Relaxed structures: Mg2CdZnO4

In strained Mg2CdZnO4, one Zn atom in 4 was replaced by Li or Fe. All runs used one cell of 32 atoms, in which the atoms and the lattice normal to the strained plane relaxed.

Mg2CdZnO4 (Pm), under -1% of biaxial strain in the (001) plane (on the ordered crystal's own axes), relaxed in PBEsol (VASP):
{"group": "Pm", "cell": {"a": 5.273, "b": 3.291, "c": 5.882, "beta": 90.43}, "sites": [["Cd", "1a", 0.4959, 0, 0.3419], ["Mg", "1a", 0, 0, 0.6731], ["Mg", "1b", 0.4996, 0.5, 0.8337], ["O", "1a", 0.3742, 0, 0.6912], ["O", "1a", 0.9164, 0, 0.3382], ["O", "1b", 0.3651, 0.5, 0.1368], ["O", "1b", 0.8757, 0.5, 0.83], ["Zn", "1b", 0.9943, 0.5, 0.1551]]}

Li substituting for Zn in Mg2CdZnO4 (Pm), under -1% of biaxial strain in the (001) plane (on the ordered crystal's own axes), 1 in 4, spin-polarized, relaxed in PBEsol (VASP):
32
Lattice="-5.2355 0 -5.8772 5.3113 0 -5.8707 5.2734 -6.5827 0.0032" pbc="T T T"
O 1.998 -1.663 -10.931
Cd 2.757 -3.31 -9.758
O -0.348 -0.064 -9.722
Mg 0.042 -3.306 -7.796
Mg 5.327 -3.286 -7.768
Mg 0.054 -0.005 -7.771
O 2.027 -3.282 -7.717
O -3.246 -0.009 -7.72
O 2.027 -0.001 -7.665
Mg 2.657 -4.937 -6.869
O 4.65 -4.937 -6.864
Mg 2.689 -1.653 -6.856
Mg -2.585 -1.639 -6.86
O -0.604 -1.649 -6.851
Mg 7.995 -4.937 -6.843
O 4.669 -1.642 -6.848
O 1.951 -4.937 -5.081
O 7.203 -4.937 -5.056
O 1.96 -1.629 -5.057
Li 0.04 -4.937 -5.008
Zn 5.242 -4.937 -4.953
Zn -0.004 -1.65 -4.946
Zn 5.269 -1.641 -4.942
Cd 2.572 -6.558 -3.862
O 4.811 -6.581 -3.905
Cd 7.993 -6.564 -3.881
Cd 2.572 -3.317 -3.862
O 4.811 -3.293 -3.905
O -0.386 -3.228 -3.848
Mg 5.277 -6.568 -1.919
O 1.989 -3.29 -1.791
O 4.625 -4.937 -1.058

Fe substituting for Zn in Mg2CdZnO4 (Pm), under -1% of biaxial strain in the (001) plane (on the ordered crystal's own axes), 1 in 4, spin-polarized, relaxed in PBEsol (VASP):
32
Lattice="-5.2358 0 -5.8989 5.311 0 -5.8919 5.2734 -6.5827 0.0035" pbc="T T T"
O 2.001 -1.624 -10.983
O 4.905 -6.546 -9.809
Cd 2.655 -3.277 -9.771
Mg 0.057 -3.285 -7.825
Mg 5.32 -3.292 -7.814
Mg 0.047 0.001 -7.817
O 2.026 -6.58 -7.706
O 7.291 -6.582 -7.715
O 2.026 -3.294 -7.706
Mg 2.677 -4.937 -6.87
O 4.657 -4.937 -6.887
Mg 7.939 -4.937 -6.879
Mg -2.595 -1.649 -6.88
O -0.611 -1.649 -6.901
Mg 2.678 -1.643 -6.876
O 4.662 -1.642 -6.898
O 1.865 -4.937 -5.099
O 7.254 -4.937 -5.086
O 1.963 -1.667 -5.088
Fe -0.036 -4.937 -4.969
Zn 5.295 -4.937 -4.979
Zn 0.008 -1.642 -4.99
Zn 5.282 -1.65 -4.987
Cd 2.663 -6.568 -3.88
O -0.406 -3.328 -3.917
Cd 2.663 -3.306 -3.88
O 4.88 -3.288 -3.895
O -0.394 -0.003 -3.899
Cd 2.618 -0.015 -3.876
Mg 0.02 -0.006 -1.929
O 1.98 -3.292 -1.823
O 4.632 -4.937 -0.962
